Relaxed structures: CaZrPd4Bi2

Biaxial strain was applied to CaZrPd4Bi2 in the (0001) plane. Positive strain is tensile. Indices refer to the conventional cell of the ordered crystal (R-3m). The atoms and the rest of the lattice relaxed, so that the only stress is the imposed one.

CaZrPd4Bi2 (R-3m), +0.5% biaxial strain in the (0001) plane, relaxed in PBEsol (VASP):
{"group": "R-3m", "cell": {"a": 4.792, "c": 23.874}, "sites": [["Bi", "6c", 0, 0, 0.2464], ["Ca", "3b", 0, 0, 0.5], ["Pd", "6c", 0, 0, 0.1113], ["Pd", "6c", 0, 0, 0.3637], ["Zr", "3a", 0, 0, 0]]}

CaZrPd4Bi2 (R-3m), +1% biaxial strain in the (0001) plane, relaxed in PBEsol (VASP):
{"group": "R-3m", "cell": {"a": 4.816, "c": 23.753}, "sites": [["Bi", "6c", 0, 0, 0.2462], ["Ca", "3b", 0, 0, 0.5], ["Pd", "6c", 0, 0, 0.1116], ["Pd", "6c", 0, 0, 0.3637], ["Zr", "3a", 0, 0, 0]]}

CaZrPd4Bi2 (R-3m), +1.5% biaxial strain in the (0001) plane, relaxed in PBEsol (VASP):
{"group": "R-3m", "cell": {"a": 4.84, "c": 23.64}, "sites": [["Bi", "6c", 0, 0, 0.246], ["Ca", "3b", 0, 0, 0.5], ["Pd", "6c", 0, 0, 0.1118], ["Pd", "6c", 0, 0, 0.3637], ["Zr", "3a", 0, 0, 0]]}

CaZrPd4Bi2 (R-3m), +1.5% biaxial strain in the (0001) plane, other dimensions held, relaxed in PBEsol (VASP):
{"group": "R-3m", "cell": {"a": 4.84, "c": 24.002}, "sites": [["Bi", "6c", 0, 0, 0.2464], ["Ca", "3b", 0, 0, 0.5], ["Pd", "6c", 0, 0, 0.1103], ["Pd", "6c", 0, 0, 0.3629], ["Zr", "3a", 0, 0, 0]]}
